Relaxed structures: MnCo6P4

The amount of Ni in MnCo6P4 was varied, by putting it in place of one Co atom (11-fold site) in cells of 33, 22 and 11 atoms. In each cell the atoms and the lattice relaxed.

Ni substituting for Co (11-fold site) in MnCo6P4 (P-6m2), 5.56% Ni, spin-polarized, relaxed in PBEsol:
33
Lattice="3.221 -5.5932 -3.2853 -6.4543 -0.0071 -3.2853 3.2333 5.6003 -3.2853" pbc="T T T"
Ni -1.295 -2.986 -6.571
Co 1.253 -2.968 -6.569
Mn 0.006 0.012 -6.567
Co -3.221 0.384 -6.573
Co 3.235 0.388 -6.569
Co -1.939 2.597 -6.572
P -1.449 -4.586 -4.911
P 1.423 -4.557 -4.937
Co -3.224 -3.413 -4.938
Co 3.222 -3.406 -4.923
P 0.011 -2.045 -4.91
Co -4.559 -1.113 -4.926
Co -1.894 -1.095 -4.932
Co 1.905 -1.088 -4.93
Co 4.565 -1.095 -4.917
P -4.678 1.006 -4.946
P -1.797 1.039 -4.919
P 1.798 1.042 -4.928
P 4.671 1.037 -4.928
Co 0.003 2.191 -4.923
P -3.207 3.541 -4.945
P 3.23 3.522 -4.928
Co -1.309 4.489 -4.928
Co 1.338 4.502 -4.933
Co -1.279 -2.996 -3.298
Co 1.278 -2.995 -3.283
P -3.224 -1.873 -3.291
P 3.205 -1.85 -3.285
Mn -0.003 0.002 -3.285
Co -3.257 0.392 -3.287
Co 1.955 2.606 -3.273
P 0.011 3.728 -3.28
Mn 3.226 5.59 -3.289

Ni substituting for Co (11-fold site) in MnCo6P4 (P-6m2), 5.56% Ni, spin-polarized, relaxed in r2SCAN:
33
Lattice="3.2374 -5.6217 -3.3162 -6.4872 -0.0072 -3.3162 3.2482 5.626 -3.313" pbc="T T T"
Ni -1.308 -2.999 -6.631
Co 1.266 -2.983 -6.63
P 3.242 -1.878 -6.62
Mn 0.006 0.011 -6.62
Co -3.238 0.394 -6.633
Co 3.247 0.395 -6.638
Co -1.959 2.607 -6.621
P -1.46 -4.609 -4.969
P 1.432 -4.58 -4.99
Co -3.242 -3.427 -4.976
Co 3.24 -3.424 -4.971
P 0.013 -2.052 -4.967
Co -4.578 -1.125 -4.977
Co -1.903 -1.103 -4.976
Co 1.922 -1.096 -4.97
Co 4.583 -1.102 -4.97
P -4.704 1.006 -4.98
P -1.806 1.041 -4.957
P 1.805 1.043 -4.972
P 4.698 1.037 -4.972
Co 0.005 2.211 -4.973
P 3.247 3.54 -4.972
P -3.226 3.56 -4.977
Co -1.314 4.508 -4.972
Co 1.335 4.515 -4.97
Co -1.28 -3.014 -3.322
Co 1.276 -3.016 -3.314
P -3.24 -1.878 -3.327
P 3.224 -1.863 -3.315
Mn -0.007 0.003 -3.315
Co -3.272 0.386 -3.316
Co 1.969 2.614 -3.308
Mn 3.241 5.614 -3.323

Ni substituting for Co (11-fold site) in MnCo6P4 (P-6m2), 8.33% Ni, spin-polarized, relaxed in PBEsol:
{"group": "Amm2", "cell": {"a": 6.558, "b": 6.478, "c": 11.181}, "sites": [["Co", "2b", 0.5, 0, 0.5354], ["Co", "4c", 0.2546, 0, 0.1972], ["Co", "4d", 0, 0.2002, 0.7292], ["Co", "4e", 0.5, 0.1965, 0.7347], ["Co", "8f", 0.2469, 0.207, 0.4027], ["Mn", "2a", 0, 0, 0.0047], ["Mn", "2b", 0.5, 0, 0.9947], ["Ni", "2a", 0, 0, 0.5333], ["P", "2a", 0, 0, 0.3301], ["P", "2b", 0.5, 0, 0.3358], ["P", "4c", 0.2466, 0, 0.8146], ["P", "8f", 0.2538, 0.2263, 0.5927]]}

Ni substituting for Co (11-fold site) in MnCo6P4 (P-6m2), 8.33% Ni, spin-polarized, relaxed in r2SCAN:
{"group": "Amm2", "cell": {"a": 6.628, "b": 6.505, "c": 11.226}, "sites": [["Co", "2b", 0.5, 0, 0.5359], ["Co", "4c", 0.253, 0, 0.1977], ["Co", "4d", 0, 0.2004, 0.7307], ["Co", "4e", 0.5, 0.1966, 0.733], ["Co", "8f", 0.2498, 0.2064, 0.4025], ["Mn", "2a", 0, 0, 0.0018], ["Mn", "2b", 0.5, 0, 0.9973], ["Ni", "2a", 0, 0, 0.5324], ["P", "2a", 0, 0, 0.331], ["P", "2b", 0.5, 0, 0.3351], ["P", "4c", 0.2472, 0, 0.8148], ["P", "8f", 0.2518, 0.2263, 0.5927]]}

Ni substituting for Co (11-fold site) in MnCo6P4 (P-6m2), 16.7% Ni, spin-polarized, relaxed in PBEsol:
11
Lattice="0 0 -3.2784 3.2152 -5.6102 0 -3.251 -5.6308 0" pbc="T T T"
Co -0.022 -9.054 -1.639
Co -1.329 -6.741 -1.639
Co 1.328 -6.715 -1.639
P -1.476 -4.631 -1.639
P 1.418 -4.573 -1.639
P 0.021 -2.037 -1.639
P -0.03 -7.491 0
Mn 3.213 -5.609 0
Co -0.036 -5.227 0
Ni -1.296 -3.006 0
Co 1.257 -2.986 0

Ni substituting for Co (11-fold site) in MnCo6P4 (P-6m2), 16.7% Ni, spin-polarized, relaxed in r2SCAN:
11
Lattice="0 0 -3.3148 3.2268 -5.6313 0 -3.2634 -5.6524 0" pbc="T T T"
Co -0.022 -9.085 -1.657
Co -1.329 -6.769 -1.657
Co 1.33 -6.744 -1.657
P -1.477 -4.647 -1.657
P 1.422 -4.59 -1.657
P 0.023 -2.05 -1.657
P -0.031 -7.519 0
Mn 3.217 -5.626 0
Co -0.037 -5.251 0
Ni -1.306 -3.014 0
Co 1.265 -2.995 0
